Relaxed structures: PbB2ZrS3O3

In PbB2ZrS3O3, every Pb atom was replaced by Ge, Sr, Sn or Ba. Each began in the structure of PbB2ZrS3O3, and the atoms and the lattice relaxed within its symmetry.

PbB2ZrS3O3 (P1), relaxed in r2SCAN+rVV10:
10
Lattice="2.8427 1.5657 6.2205 -2.7498 1.5908 6.1705 0.0679 -3.2725 6.2261" pbc="T T T"
B 0.255 -0.013 4.372
Pb -0.047 -2.929 6.239
S -0.531 1.566 7.627
S 1.848 -0.296 7.74
O -1.291 -1.482 8.345
Zr -0.058 -0.321 9.491
O 0.665 -1.983 10.416
O -1.639 0.522 10.454
S 1.319 1.226 11.102
B 0.271 -0.085 14.219

PbB2ZrS3O3 (P1), relaxed in HSE06:
10
Lattice="3.0017 1.4148 6.5603 -2.6687 1.4621 6.3947 0.2071 -3.4084 6.6176" pbc="T T T"
B 0.272 -0.063 4.533
Pb 0.276 -3.241 6.773
S -0.288 1.36 7.984
S 2.062 -0.509 8.236
O -1.154 -1.608 8.797
Zr 0.086 -0.486 9.958
O 0.671 -2.164 10.873
O -1.444 0.436 10.86
S 1.565 0.868 11.705
B 0.593 -0.395 14.974

PbB2ZrS3O3 (P1), relaxed in PBE0-1/3:
10
Lattice="2.9719 1.4331 6.505 -2.676 1.4756 6.3575 0.1844 -3.379 6.5554" pbc="T T T"
B 0.266 -0.057 4.503
Pb 0.229 -3.188 6.693
S -0.327 1.387 7.926
S 2.031 -0.47 8.164
O -1.17 -1.59 8.723
Zr 0.059 -0.461 9.883
O 0.664 -2.132 10.793
O -1.474 0.443 10.792
S 1.52 0.921 11.607
B 0.545 -0.348 14.853

GeB2ZrS3O3 (P1), relaxed in PBEsol:
10
Lattice="3.2073 1.1326 6.4726 -2.4618 1.3624 6.0876 0.5733 -3.5518 6.5489" pbc="T T T"
B 0.432 -0.056 4.471
Ge -2.059 1.088 6.293
S -0.004 1.057 7.579
S 2.413 -0.795 8.022
O -0.921 -1.732 8.67
Zr 0.418 -0.65 9.683
O -0.932 0.514 10.54
O 0.953 -2.325 10.608
S 2.065 0.312 11.643
B 1.108 -0.807 14.569

GeB2ZrS3O3 (P1), relaxed in r2SCAN+rVV10:
10
Lattice="3.1503 1.2211 6.3767 -2.5176 1.4473 6.0501 0.5145 -3.4884 6.4164" pbc="T T T"
B 0.429 -0.021 4.419
Ge -2.145 1.181 6.167
S -0.124 1.208 7.495
S 2.335 -0.659 7.88
O -1.02 -1.654 8.576
Zr 0.334 -0.544 9.556
O 0.939 -2.224 10.446
O -1.027 0.593 10.45
S 1.97 0.486 11.48
B 0.954 -0.607 14.375

GeB2ZrS3O3 (P1), relaxed in HSE06:
10
Lattice="3.2391 1.0862 6.6453 -2.4427 1.3187 6.2256 0.5996 -3.6055 6.7477" pbc="T T T"
B 0.441 -0.053 4.548
Ge -2.011 1.002 6.499
S 0.048 0.979 7.787
S 2.475 -0.884 8.281
O -0.904 -1.813 8.934
Zr 0.431 -0.72 9.933
O -0.903 0.482 10.753
O 0.968 -2.387 10.872
S 2.122 0.247 11.912
B 1.173 -0.938 14.989

GeB2ZrS3O3 (P1), relaxed in PBE0-1/3:
10
Lattice="3.2313 1.0906 6.6086 -2.4392 1.3278 6.192 0.6022 -3.5856 6.7029" pbc="T T T"
B 0.445 -0.049 4.524
Ge -2.007 1.013 6.449
S 0.039 0.992 7.737
S 2.474 -0.861 8.233
O -0.906 -1.797 8.886
Zr 0.428 -0.702 9.876
O -0.899 0.496 10.699
O 0.975 -2.367 10.804
S 2.117 0.26 11.85
B 1.169 -0.91 14.9

SrB2ZrS3O3 (P1), relaxed in PBEsol:
10
Lattice="2.7712 1.5602 6.1383 -2.7515 1.6322 6.1089 0.0718 -3.2061 6.1278" pbc="T T T"
B 0.303 -0.004 4.342
Sr -0.238 -2.618 6.07
S 1.778 -0.302 7.604
S -0.617 1.534 7.552
O -1.285 -1.443 8.205
Zr -0.057 -0.312 9.362
O 0.816 -1.914 10.353
O -1.657 0.51 10.384
S 1.263 1.343 10.905
B 0.178 -0.062 14.04

SrB2ZrS3O3 (P1), relaxed in r2SCAN+rVV10:
10
Lattice="2.7823 1.5769 6.1585 -2.7636 1.6487 6.1293 0.0713 -3.2012 6.1386" pbc="T T T"
B 0.298 0.004 4.346
Sr -0.247 -2.624 6.075
S -0.612 1.568 7.57
S 1.807 -0.284 7.654
O -1.284 -1.439 8.224
Zr -0.069 -0.284 9.386
O 0.808 -1.906 10.368
O -1.681 0.534 10.414
S 1.264 1.37 10.931
B 0.191 -0.031 14.09

SrB2ZrS3O3 (P1), relaxed in HSE06:
10
Lattice="2.784 1.5788 6.2629 -2.7758 1.6285 6.2429 0.047 -3.2111 6.2553" pbc="T T T"
B 0.283 -0.006 4.407
Sr -0.258 -2.659 6.197
S -0.606 1.567 7.721
S 1.792 -0.281 7.818
O -1.309 -1.443 8.386
Zr -0.094 -0.295 9.545
O 0.733 -1.918 10.537
O -1.683 0.526 10.585
S 1.266 1.321 11.125
B 0.172 -0.04 14.358

SrB2ZrS3O3 (P1), relaxed in PBE0-1/3:
10
Lattice="2.7796 1.5761 6.2424 -2.769 1.6271 6.2214 0.0494 -3.2008 6.2326" pbc="T T T"
B 0.283 -0.005 4.392
S -0.604 1.566 7.692
S 1.796 -0.276 7.796
O -1.301 -1.44 8.355
Zr -0.095 -0.291 9.512
O 0.736 -1.911 10.499
O -1.681 0.527 10.55
S 1.263 1.325 11.087
Sr 2.523 -1.072 12.415
B 0.178 -0.036 14.31

SnB2ZrS3O3 (P1), relaxed in PBEsol:
10
Lattice="3.0758 1.3163 6.4257 -2.5926 1.4208 6.1845 0.3328 -3.4704 6.4932" pbc="T T T"
B 0.315 -0.071 4.465
Sn -2.41 1.443 6.335
S -0.18 1.253 7.703
S 2.185 -0.61 8.017
O -1.048 -1.658 8.586
Zr 0.215 -0.552 9.711
O 0.752 -2.231 10.637
O -1.269 0.444 10.586
S 1.731 0.651 11.538
B 0.788 -0.548 14.571

SnB2ZrS3O3 (P1), relaxed in r2SCAN+rVV10:
10
Lattice="3.0112 1.3985 6.3307 -2.6507 1.4855 6.1533 0.2557 -3.429 6.3776" pbc="T T T"
B 0.309 -0.036 4.415
S -0.311 1.376 7.642
S 2.093 -0.506 7.886
O -1.152 -1.615 8.497
Zr 0.117 -0.477 9.597
O 0.729 -2.156 10.512
O -1.381 0.497 10.5
S 1.617 0.832 11.351
Sn -2.262 -1.914 12.613
B 0.618 -0.398 14.396

SnB2ZrS3O3 (P1), relaxed in HSE06:
10
Lattice="3.1902 1.189 6.7181 -2.5249 1.3491 6.3729 0.4714 -3.5803 6.8192" pbc="T T T"
B 0.379 -0.063 4.594
Sn -2.228 1.207 6.588
S -0.011 1.081 7.996
S 2.351 -0.82 8.43
O -0.982 -1.763 9.043
Zr 0.325 -0.67 10.099
O -1.066 0.473 10.931
O 0.825 -2.35 11.044
S 1.982 0.379 12.003
B 1.015 -0.813 15.242

SnB2ZrS3O3 (P1), relaxed in PBE0-1/3:
10
Lattice="3.1873 1.1867 6.6831 -2.5183 1.3515 6.337 0.4777 -3.5674 6.7795" pbc="T T T"
B 0.383 -0.062 4.572
Sn -2.218 1.206 6.538
S -0.014 1.085 7.945
S 2.357 -0.807 8.386
O -0.978 -1.756 8.994
Zr 0.327 -0.662 10.043
O -1.056 0.481 10.876
O 0.831 -2.34 10.98
S 1.987 0.377 11.946
B 1.021 -0.801 15.155

BaB2ZrS3O3 (P1), relaxed in PBEsol:
10
Lattice="2.8459 1.4837 6.4051 -2.7332 1.5916 6.3241 0.1492 -3.3298 6.4313" pbc="T T T"
B 0.328 -0.022 4.451
Ba -0.151 -2.752 6.385
S -0.469 1.397 7.857
S 1.875 -0.518 8.001
O -1.262 -1.542 8.691
Zr 0.035 -0.396 9.754
O 0.837 -2.037 10.723
O -1.551 0.503 10.742
S 1.38 1.185 11.324
B 0.306 -0.292 14.726

BaB2ZrS3O3 (P1), relaxed in r2SCAN+rVV10:
10
Lattice="2.8565 1.4812 6.4334 -2.7491 1.5917 6.3534 0.149 -3.3393 6.4637" pbc="T T T"
B 0.329 -0.024 4.461
Ba -0.157 -2.765 6.406
S -0.48 1.401 7.904
S 1.901 -0.523 8.064
O -1.269 -1.563 8.735
Zr 0.023 -0.397 9.797
O 0.836 -2.053 10.763
O -1.573 0.5 10.792
S 1.384 1.186 11.361
B 0.31 -0.302 14.809

BaB2ZrS3O3 (P1), relaxed in HSE06:
10
Lattice="2.8499 1.4919 6.5562 -2.7693 1.5766 6.4918 0.1133 -3.3379 6.5972" pbc="T T T"
B 0.308 -0.028 4.533
Ba -0.178 -2.788 6.561
S -0.481 1.412 8.089
S 1.864 -0.509 8.255
O -1.303 -1.549 8.912
Zr -0.022 -0.402 9.991
O 0.749 -2.053 10.966
O -1.594 0.5 10.993
S 1.372 1.155 11.582
B 0.271 -0.288 15.12

BaB2ZrS3O3 (P1), relaxed in PBE0-1/3:
10
Lattice="2.8445 1.486 6.5379 -2.763 1.5724 6.4731 0.1153 -3.3294 6.5788" pbc="T T T"
B 0.309 -0.028 4.519
Ba -0.178 -2.778 6.539
S -0.483 1.405 8.066
S 1.866 -0.508 8.235
O -1.296 -1.551 8.885
Zr -0.023 -0.402 9.964
O 0.754 -2.048 10.934
O -1.591 0.497 10.964
S 1.369 1.155 11.547
B 0.274 -0.291 15.079

SnB2ZrS3O3 (P1), held on the lattice of PbB2ZrS3O3, relaxed in r2SCAN:
10
Lattice="2.8908 1.5313 6.3487 -2.7379 1.5554 6.271 0.097 -3.3191 6.3714" pbc="T T T"
B 0.237 0.002 4.448
S -0.472 1.534 7.764
S 1.912 -0.321 7.91
O -1.288 -1.503 8.54
Zr -0.056 -0.34 9.669
O 0.581 -2.007 10.597
O -1.594 0.556 10.599
S 1.387 1.094 11.376
Sn -2.569 -1.682 12.705
B 0.346 -0.143 14.494

SnB2ZrS3O3 (P1), held on the lattice of PbB2ZrS3O3, relaxed in PBEsol:
10
Lattice="2.854 1.5379 6.2457 -2.7245 1.5636 6.1787 0.0866 -3.2878 6.2612" pbc="T T T"
B 0.235 -0.007 4.401
Sn 0.106 -3.118 6.313
S -0.489 1.536 7.632
S 1.858 -0.303 7.744
O -1.272 -1.476 8.38
Zr -0.046 -0.331 9.521
O 0.608 -1.984 10.451
O -1.598 0.536 10.453
S 1.342 1.133 11.212
B 0.316 -0.112 14.239

SnB2ZrS3O3 (P1), held on the lattice of PbB2ZrS3O3, relaxed in r2SCAN+rVV10:
10
Lattice="2.8436 1.5656 6.2206 -2.7488 1.5912 6.1695 0.0693 -3.2722 6.2255" pbc="T T T"
B 0.234 0.013 4.38
Sn 0.086 -3.128 6.251
S -0.529 1.585 7.611
S 1.855 -0.263 7.726
O -1.306 -1.464 8.359
Zr -0.083 -0.294 9.487
O 0.599 -1.954 10.407
O -1.639 0.575 10.428
S 1.317 1.196 11.15
B 0.275 -0.057 14.196

SnB2ZrS3O3 (P1), held on the lattice of PbB2ZrS3O3, relaxed in HSE06:
10
Lattice="2.9968 1.4222 6.5525 -2.6711 1.4677 6.3906 0.202 -3.4017 6.6067" pbc="T T T"
B 0.262 -0.025 4.543
Sn -2.508 1.47 6.536
S -0.301 1.374 7.954
S 2.061 -0.476 8.206
O -1.185 -1.594 8.812
Zr 0.052 -0.455 9.936
O -1.442 0.503 10.831
O 0.619 -2.117 10.873
S 1.572 0.854 11.734
B 0.573 -0.368 14.941

SnB2ZrS3O3 (P1), held on the lattice of PbB2ZrS3O3, relaxed in PBE0-1/3:
10
Lattice="2.9677 1.4388 6.4994 -2.6781 1.4798 6.3551 0.18 -3.3732 6.5475" pbc="T T T"
B 0.256 -0.019 4.515
Sn -2.533 1.498 6.484
S -0.338 1.399 7.898
S 2.032 -0.439 8.136
O -1.201 -1.577 8.743
Zr 0.026 -0.431 9.864
O 0.61 -2.086 10.796
O -1.472 0.51 10.763
S 1.527 0.903 11.642
B 0.528 -0.324 14.824
